CaAg3Ga2 (P6/mmm)

The starting structure is a calculated one from the Alexandria database (agm002203583).

The geometry is from PBEsol (420 eV cutoff) under symmetry constraints. Values from the machine-learned potential PET-OMat-S follow a separate relaxation.

Computing times, on virtual CPUs of a shared AMD EPYC server
Method | k-points | One run
PBEsol | 8×8×9 | 23 s on 1 CPU
r2SCAN | 8×8×9 | 24 s on 1 CPU
HSE06 | 7×7×7 | 43 s on 6 CPUs
PET-OMat-S | n/a | under 1 s on 1 CPU
One run is the wall time to compute the 6-atom cell from scratch, at fixed geometry with those k-points, plus any analysis of its bands, orbitals and charges, which differs between methods.

The plasma energy is the unscreened one, from the bands' slopes on the Fermi surface, which was sampled on a fine grid of its own, and not on the k-mesh. It is not the plasmon's energy, which is shifted by transitions between bands. Among metals that have been measured, Drude fits to optical data mostly come within 10% of such values for simple and noble metals. They are up to about 40% lower for transition metals and their compounds, and lower still for strongly correlated ones. The mean over directions is a root mean square, and can be far from the value in any one direction: here the values in the basal plane and along c differ by a factor of up to 1.5. The product ρλ of resistivity and mean free path follows from the Fermi surface alone, which was sampled on a fine grid of its own, and not on the k-mesh. It assumes one mean free path λ for all electrons, and gives neither ρ nor λ by itself. The smaller it is, the less resistivity a thin film's or wire's surfaces add. As a guide to real films it is rough: among metals that have been measured, fits to resistivity against thickness match it for some, and are larger for most, at times tenfold. The mean over directions is a harmonic one, and can be far from the value in any one direction: here the values in the basal plane and along c differ by a factor of up to 1.6.

The crystal is hexagonal, P6/mmm (No. 191), with a = 5.614 Å, c = 4.252 Å. Its sites are Ca 1a (0, 0, 0); Ga 2c (1/3, 2/3, 0); Ag 3g (0, 1/2, 1/2).

At 0 K, PET-OMat-S finds a vibration that is very soft or unstable.

Formation energy (eV/atom): PBEsol gives −0.261, PET-OMat-S gives −0.247
Volume per atom (Å³): PBEsol gives 19.34, PET-OMat-S gives 20.50
Drude plasma energy (mean over directions), in eV: PBEsol gives 5.45
Resistivity times mean free path, ρλ (mean over directions), in 10⁻¹⁶ Ω m²: PBEsol gives 13.4

It has no band gap in PBEsol. It has none in HSE06 either.